Relaxed structures: CuI

Sheets with different numbers of (0001) layers were taken from layered CuI, stacked as in the bulk. Each sheet stands free in vacuum, and its atoms and in-plane lattice relaxed.

CuI (P3m1), relaxed in PBE+D3(BJ) (VASP):
{"group": "P3m1", "cell": {"a": 4.077, "c": 21.231}, "sites": [["Cu", "1a", 0, 0, 0.1147], ["Cu", "1a", 0, 0, 0.4486], ["Cu", "1a", 0, 0, 0.7817], ["Cu", "1b", "1/3", "2/3", 0.0512], ["Cu", "1b", "1/3", "2/3", 0.3854], ["Cu", "1c", "2/3", "1/3", 0.7182], ["I", "1a", 0, 0, 0.3266], ["I", "1a", 0, 0, 0.6596], ["I", "1a", 0, 0, 0.9927], ["I", "1b", "1/3", "2/3", 0.1734], ["I", "1b", "1/3", "2/3", 0.5075], ["I", "1c", "2/3", "1/3", 0.8405]]}

A sheet of CuI (P3m1), 1 layer, relaxed in PBE+D3(BJ) (VASP):
4
Lattice="4.0813 0 0 -2.0406 3.5345 0 0 0 16.8381" pbc="T T F"
I 0 0 6.49
Cu 2.041 1.178 7.754
Cu 0 0 9.082
I 2.041 1.178 10.346

A sheet of CuI (P3m1), 2 layers, relaxed in PBE+D3(BJ) (VASP):
8
Lattice="4.0789 0 0 -2.0394 3.5324 0 0 0 23.9282" pbc="T T F"
I 0 0 6.475
Cu 2.039 1.177 7.738
Cu 0 0 9.076
I 2.039 1.177 10.325
I 0 0 13.6
Cu 2.039 1.177 14.85
Cu 0 0 16.187
I 2.039 1.177 17.45

A sheet of CuI (P3m1), 4 layers, relaxed in PBE+D3(BJ) (VASP):
16
Lattice="4.0773 0 0 -2.0386 3.531 0 0 0 38.0658" pbc="T T F"
I 0 0 6.437
Cu 2.039 1.177 7.701
Cu 0 0 9.036
I 2.039 1.177 10.289
I 0 0 13.578
Cu 2.039 1.177 14.83
Cu 0 0 16.172
I 2.039 1.177 17.423
I 0 0 20.673
Cu 0 2.354 21.92
Cu 0 0 23.266
I 0 2.354 24.515
I 0 0 27.768
Cu 2.039 1.177 29.014
Cu 0 0 30.354
I 2.039 1.177 31.616
